Magnetic moments of La4Mn5As8 (Amm2)

The starting structure is that of La4Cu5As8 (Amm2), with Cu replaced by Mn.

Method
VASP relaxed the atoms and the lattice in PBE, with PBE PAW potentials (Mn_pv, As, La), a 520 eV cutoff, Gaussian smearing of 0.1 eV and 5×5×5 k-points along the computed cell's own vectors. The spins are collinear and spin–orbit coupling is left out, so no moment has an orbital part. An atom's moment is the part within a sphere round it, so the atoms' moments needn't add up to the cell's. In a test, such moments on V to Ni lay typically 0.2 to 0.4 μB from measured ordered moments. In a test, a search of spin orders like the one below ended with antiparallel spins for three in four known antiferromagnets, and with parallel ones for seven in eight ferromagnets.

Computing times, on virtual CPUs of a shared server
Method | k-points | Work | Runs | Total CPU time
PBE (VASP) | 5×5×5 | 1 cell of 17 atoms, relaxed | 10 | 24 h
A total includes any relaxation, mostly from another method's geometry, and further runs for band edges, spin states, other properties or references, whose cells and meshes can differ.

The PBE formation energy is against the pure elements, each relaxed by the same method, and has no fitted corrections. In a test on known compounds, such values lay typically 0.05 eV per atom from measured enthalpies, and over 0.18 in one case of ten. It doesn't show whether the crystal is stable against other compounds.

Results
Property | Method and value
Net spin moment of the 17-atom cell | PBE gives 2.98 μB
Formation energy | PBE gives −0.746 eV/atom
Volume | PBE gives 20.76 Å³ per atom

In PBE the state given has antiparallel spins that don't cancel, and no gap or one of under 0.1 eV. Its spins started with sizes of 4 μB on Mn. The crystal was first relaxed from a start with parallel spins, and two other patterns of signs were then tried at that geometry. The lower lay 18 meV per atom of Mn below the first state, so it was relaxed in its turn and is the one given. The first had parallel spins, with a net moment of 10.59 μB for this cell. An order that wasn't tried may lie lower. The relaxation kept the symmetry of the atoms and their starting spins. Any distortions of under 0.02 Å were then averaged out.

Structure
The crystal is orthorhombic (Amm2). Its 17-atom cell in extended XYZ format, in Å:
17
Lattice="5.8529 0 0 0 2.924 10.3122 0 -2.924 10.3122" pbc="T T T"
Mn 1.493 -1.439 15.484
Mn 4.36 1.439 15.484
Mn 1.493 1.439 15.484
Mn 4.36 -1.439 15.484
Mn 2.926 0 11.361
As 0 0 3.766
As 2.926 0 13.938
As 2.926 0 6.654
As 0 0 16.945
As 4.5 1.566 10.31
As 1.353 -1.566 10.31
As 1.353 1.566 10.31
As 4.5 -1.566 10.31
La 0 0 7.948
La 2.926 0 18.29
La 2.926 0 2.383
La 0 0 12.702

Spin moments in μB, in the same order of atoms:
PBE: 3.14 3.14 −3.22 −3.22 2.84 0.00 −0.01 0.00 0.00 0.00 0.00 0.00 0.00 0.04 0.03 −0.01 −0.01